Relaxed structures: Mo2N

Biaxial strain was applied to Mo2N in the (110) plane. Positive strain is tensile. The atoms and the rest of the lattice relaxed, so that the only stress is the imposed one.

Mo2N (I41/amd), unstable to distortion according to a learned potential, relaxed in PBE (Quantum ESPRESSO):
{"group": "I4_1/amd", "origin": 2, "cell": {"a": 4.252, "c": 8.016}, "sites": [["Mo", "8e", 0, 0.25, 0.136], ["N", "4a", 0, 0.25, 0.875]]}

Mo2N (I41/amd), -1% biaxial strain in the (110) plane, relaxed in PBE (Quantum ESPRESSO):
{"group": "Fddd", "origin": 2, "cell": {"a": 5.953, "b": 6.064, "c": 7.936}, "sites": [["Mo", "16g", 0.125, 0.125, 0.3873], ["N", "8a", 0.125, 0.125, 0.125]]}

Mo2N (I41/amd), +1% biaxial strain in the (110) plane, relaxed in PBE (Quantum ESPRESSO):
{"group": "Fddd", "origin": 2, "cell": {"a": 5.966, "b": 6.074, "c": 8.096}, "sites": [["Mo", "16g", 0.125, 0.125, 0.3653], ["N", "8b", 0.125, 0.125, 0.625]]}

Mo2N (I41/amd), +2% biaxial strain in the (110) plane, relaxed in PBE (Quantum ESPRESSO):
{"group": "Fddd", "origin": 2, "cell": {"a": 5.918, "b": 6.134, "c": 8.176}, "sites": [["Mo", "16g", 0.125, 0.125, 0.3666], ["N", "8b", 0.125, 0.125, 0.625]]}

Mo2N (I41/amd), +2% biaxial strain in the (110) plane, other dimensions held, relaxed in PBE (Quantum ESPRESSO):
{"group": "Fddd", "origin": 2, "cell": {"a": 6.014, "b": 6.134, "c": 8.176}, "sites": [["Mo", "16g", 0.125, 0.125, 0.3667], ["N", "8b", 0.125, 0.125, 0.625]]}
